Relaxed structures: Sn2Pt2S5Se3

In Sn2Pt2S5Se3, one Pt atom in 6 (next to 6 S) was replaced by Al or Ga. All runs used one cell of 36 atoms, in which the atoms and the lattice relaxed.

Sn2Pt2S5Se3 (P3m1), relaxed in r2SCAN+D3(BJ) (VASP):
{"group": "P3m1", "cell": {"a": 3.664, "c": 22.379}, "sites": [["Pt", "1a", 0, 0, 0.511], ["Pt", "1a", 0, 0, 0.7386], ["S", "1b", "1/3", "2/3", 0.3334], ["S", "1b", "1/3", "2/3", 0.7908], ["S", "1c", "2/3", "1/3", 0.4578], ["S", "1c", "2/3", "1/3", 0.6867], ["S", "1c", "2/3", "1/3", 0.9152], ["Se", "1b", "1/3", "2/3", 0.0532], ["Se", "1b", "1/3", "2/3", 0.5692], ["Se", "1c", "2/3", "1/3", 0.1954], ["Sn", "1a", 0, 0, 0.268], ["Sn", "1a", 0, 0, 0.9808]]}

Sn2Pt2S5Se3 (P3m1), relaxed in vdW-DF2 (VASP):
{"group": "P3m1", "cell": {"a": 3.822, "c": 23.334}, "sites": [["Pt", "1a", 0, 0, 0.5079], ["Pt", "1a", 0, 0, 0.7414], ["S", "1b", "1/3", "2/3", 0.3322], ["S", "1b", "1/3", "2/3", 0.7933], ["S", "1c", "2/3", "1/3", 0.4549], ["S", "1c", "2/3", "1/3", 0.6896], ["S", "1c", "2/3", "1/3", 0.9166], ["Se", "1b", "1/3", "2/3", 0.0537], ["Se", "1b", "1/3", "2/3", 0.5661], ["Se", "1c", "2/3", "1/3", 0.1951], ["Sn", "1a", 0, 0, 0.2675], ["Sn", "1a", 0, 0, 0.9816]]}

Al substituting for Pt (next to 6 S) in Sn2Pt2S5Se3 (P3m1), 1 in 6, relaxed in r2SCAN+D3(BJ) (VASP):
{"group": "P31m", "cell": {"a": 6.34, "c": 22.244}, "sites": [["Al", "1a", 0, 0, 0.2632], ["Pt", "1a", 0, 0, 0.4868], ["Pt", "2b", "1/3", "2/3", 0.267], ["Pt", "2b", "1/3", "2/3", 0.4859], ["S", "3c", 0, 0.3312, 0.0849], ["S", "3c", 0, 0.3344, 0.5398], ["S", "3c", 0, 0.3361, 0.3196], ["S", "3c", 0, 0.6598, 0.2122], ["S", "3c", 0, 0.6667, 0.6645], ["Se", "3c", 0, 0.3332, 0.8035], ["Se", "3c", 0, 0.665, 0.946], ["Se", "3c", 0, 0.6682, 0.4279], ["Sn", "1a", 0, 0, 0.0183], ["Sn", "1a", 0, 0, 0.7305], ["Sn", "2b", "1/3", "2/3", 0.0195], ["Sn", "2b", "1/3", "2/3", 0.7306]]}

Al substituting for Pt (next to 6 S) in Sn2Pt2S5Se3 (P3m1), 1 in 6, relaxed in rev-vdW-DF2 (VASP):
{"group": "P31m", "cell": {"a": 6.396, "c": 21.81}, "sites": [["Al", "1a", 0, 0, 0.2626], ["Pt", "1a", 0, 0, 0.4882], ["Pt", "2b", "1/3", "2/3", 0.2663], ["Pt", "2b", "1/3", "2/3", 0.4873], ["S", "3c", 0, 0.3299, 0.0884], ["S", "3c", 0, 0.3342, 0.542], ["S", "3c", 0, 0.3365, 0.3202], ["S", "3c", 0, 0.66, 0.2104], ["S", "3c", 0, 0.6669, 0.6605], ["Se", "3c", 0, 0.3335, 0.8045], ["Se", "3c", 0, 0.664, 0.9444], ["Se", "3c", 0, 0.6682, 0.4277], ["Sn", "1a", 0, 0, 0.019], ["Sn", "1a", 0, 0, 0.729], ["Sn", "2b", "1/3", "2/3", 0.0209], ["Sn", "2b", "1/3", "2/3", 0.7288]]}

Al substituting for Pt (next to 6 S) in Sn2Pt2S5Se3 (P3m1), 1 in 6, relaxed in vdW-DF2 (VASP):
{"group": "P31m", "cell": {"a": 6.617, "c": 23.115}, "sites": [["Al", "1a", 0, 0, 0.26], ["Pt", "1a", 0, 0, 0.4889], ["Pt", "2b", "1/3", "2/3", 0.263], ["Pt", "2b", "1/3", "2/3", 0.4883], ["S", "3c", 0, 0.3308, 0.0851], ["S", "3c", 0, 0.334, 0.542], ["S", "3c", 0, 0.3362, 0.3156], ["S", "3c", 0, 0.6631, 0.2092], ["S", "3c", 0, 0.6669, 0.6656], ["Se", "3c", 0, 0.3336, 0.8041], ["Se", "3c", 0, 0.6648, 0.9467], ["Se", "3c", 0, 0.6677, 0.4301], ["Sn", "1a", 0, 0, 0.0189], ["Sn", "1a", 0, 0, 0.7313], ["Sn", "2b", "1/3", "2/3", 0.0203], ["Sn", "2b", "1/3", "2/3", 0.7311]]}

Ga substituting for Pt (next to 6 S) in Sn2Pt2S5Se3 (P3m1), 1 in 6, relaxed in r2SCAN+D3(BJ) (VASP) (doubtful: two programs disagree under rev-vdW-DF2):
{"group": "P31m", "cell": {"a": 6.351, "c": 22.223}, "sites": [["Ga", "1a", 0, 0, 0.2624], ["Pt", "1a", 0, 0, 0.4871], ["Pt", "2b", "1/3", "2/3", 0.268], ["Pt", "2b", "1/3", "2/3", 0.486], ["S", "3c", 0, 0.331, 0.0845], ["S", "3c", 0, 0.3347, 0.5398], ["S", "3c", 0, 0.3418, 0.321], ["S", "3c", 0, 0.6539, 0.2125], ["S", "3c", 0, 0.6669, 0.6641], ["Se", "3c", 0, 0.3334, 0.803], ["Se", "3c", 0, 0.6649, 0.9456], ["Se", "3c", 0, 0.6685, 0.4281], ["Sn", "1a", 0, 0, 0.0178], ["Sn", "1a", 0, 0, 0.7301], ["Sn", "2b", "1/3", "2/3", 0.0192], ["Sn", "2b", "1/3", "2/3", 0.73]]}

Ga substituting for Pt (next to 6 S) in Sn2Pt2S5Se3 (P3m1), 1 in 6, relaxed in rev-vdW-DF2 (VASP) (doubtful: two programs disagree under rev-vdW-DF2):
{"group": "P31m", "cell": {"a": 6.409, "c": 21.771}, "sites": [["Ga", "1a", 0, 0, 0.2615], ["Pt", "1a", 0, 0, 0.4884], ["Pt", "2b", "1/3", "2/3", 0.2671], ["Pt", "2b", "1/3", "2/3", 0.4872], ["S", "3c", 0, 0.3294, 0.0881], ["S", "3c", 0, 0.3346, 0.5419], ["S", "3c", 0, 0.343, 0.3217], ["S", "3c", 0, 0.6536, 0.2105], ["S", "3c", 0, 0.6669, 0.6602], ["Se", "3c", 0, 0.3334, 0.8043], ["Se", "3c", 0, 0.6635, 0.9441], ["Se", "3c", 0, 0.6685, 0.4278], ["Sn", "1a", 0, 0, 0.0184], ["Sn", "1a", 0, 0, 0.7287], ["Sn", "2b", "1/3", "2/3", 0.0206], ["Sn", "2b", "1/3", "2/3", 0.7286]]}

Ga substituting for Pt (next to 6 S) in Sn2Pt2S5Se3 (P3m1), 1 in 6, relaxed in vdW-DF2 (VASP):
{"group": "P31m", "cell": {"a": 6.637, "c": 23.071}, "sites": [["Ga", "1a", 0, 0, 0.2585], ["Pt", "1a", 0, 0, 0.4897], ["Pt", "2b", "1/3", "2/3", 0.264], ["Pt", "2b", "1/3", "2/3", 0.489], ["S", "3c", 0, 0.3304, 0.0842], ["S", "3c", 0, 0.3343, 0.5426], ["S", "3c", 0, 0.3464, 0.3174], ["S", "3c", 0, 0.6532, 0.2088], ["S", "3c", 0, 0.6668, 0.6653], ["Se", "3c", 0, 0.3333, 0.8037], ["Se", "3c", 0, 0.6644, 0.9459], ["Se", "3c", 0, 0.6679, 0.4309], ["Sn", "1a", 0, 0, 0.0178], ["Sn", "1a", 0, 0, 0.7309], ["Sn", "2b", "1/3", "2/3", 0.0194], ["Sn", "2b", "1/3", "2/3", 0.7308]]}
